Relaxed structures: ZrSnSe4

The amount of In in ZrSnSe4 was varied, by putting it in place of one Zr atom in cells of 54 and 24 atoms. In each cell the atoms and the lattice relaxed.

In substituting for Zr in ZrSnSe4 (P-3m1), 11.1% In, relaxed in PBE+D3(BJ):
{"group": "R-3m", "cell": {"a": 11.383, "c": 36.105}, "sites": [["In", "3a", 0, 0, 0], ["Se", "18h", 0.1031, 0.5515, 0.6222], ["Se", "18h", 0.1103, 0.5551, 0.7887], ["Se", "18h", 0.1107, 0.2215, 0.7889], ["Se", "18h", 0.1109, 0.2218, 0.2898], ["Se", "18h", 0.111, 0.222, 0.6228], ["Se", "18h", 0.1111, 0.2221, 0.4555], ["Sn", "3b", 0, 0, 0.5], ["Sn", "6c", 0, 0, 0.1663], ["Sn", "18g", 0, 0.3333, 0.5], ["Zr", "6c", 0, 0, 0.3334], ["Zr", "18f", 0, 0.3326, 0]]}

In substituting for Zr in ZrSnSe4 (P-3m1), 25% In, relaxed in PBE+D3(BJ):
{"group": "P-3m1", "cell": {"a": 7.617, "c": 11.895}, "sites": [["In", "1a", 0, 0, 0], ["Se", "2d", "1/3", "2/3", 0.365], ["Se", "2d", "1/3", "2/3", 0.8671], ["Se", "6i", 0.1667, 0.3334, 0.6349], ["Se", "6i", 0.1717, 0.3434, 0.1337], ["Sn", "1b", 0, 0, 0.5], ["Sn", "3f", 0, 0.5, 0.5], ["Zr", "3e", 0, 0.5, 0]]}
